Relaxed structures: PdCo2RhO6

In PdCo2RhO6, a fraction x of the Co atoms was replaced by Ni. Every composition used one cell of 10 atoms with 2 of these sites, and the atoms and the lattice relaxed.

PdCo2RhO6 (R3), spin-polarized, relaxed in r2SCAN (VASP):
{"group": "R3", "cell": {"a": 5.025, "c": 13.669}, "sites": [["Co", "3a", 0, 0, 0.4848], ["Co", "3a", 0, 0, 0.6882], ["O", "9b", 0.0065, 0.2968, 0.5962], ["O", "9b", 0.0275, 0.6835, 0.7566], ["Pd", "3a", 0, 0, 0.1965], ["Rh", "3a", 0, 0, 0.9979]]}

PdCo2RhO6 (R3), spin-polarized, relaxed in PBEsol (VASP) (doubtful):
{"group": "R3", "cell": {"a": 4.973, "c": 13.371}, "sites": [["Co", "3a", 0, 0, 0.493], ["Co", "3a", 0, 0, 0.6905], ["O", "9b", 0.0023, 0.6803, 0.0909], ["O", "9b", 0.0094, 0.2883, 0.5937], ["Pd", "3a", 0, 0, 0.1943], ["Rh", "3a", 0, 0, 0.994]]}

PdCoNiRhO6 (R3), spin-polarized, relaxed in PBEsol (VASP):
{"group": "R3", "cell": {"a": 4.98, "c": 13.573}, "sites": [["Co", "3a", 0, 0, 0.6887], ["Ni", "3a", 0, 0, 0.4887], ["O", "9b", 0.0093, 0.2947, 0.5959], ["O", "9b", 0.0232, 0.6782, 0.756], ["Pd", "3a", 0, 0, 0.1958], ["Rh", "3a", 0, 0, 0.9968]]}

PdNi2RhO6 (R3), spin-polarized, relaxed in r2SCAN (VASP):
{"group": "R3", "cell": {"a": 5.044, "c": 13.684}, "sites": [["Ni", "3a", 0, 0, 0.3066], ["Ni", "3a", 0, 0, 0.5079], ["O", "9b", 0.0295, 0.668, 0.5748], ["O", "9b", 0.0356, 0.3634, 0.0735], ["Pd", "3a", 0, 0, 0.8086], ["Rh", "3a", 0, 0, 0.0062]]}
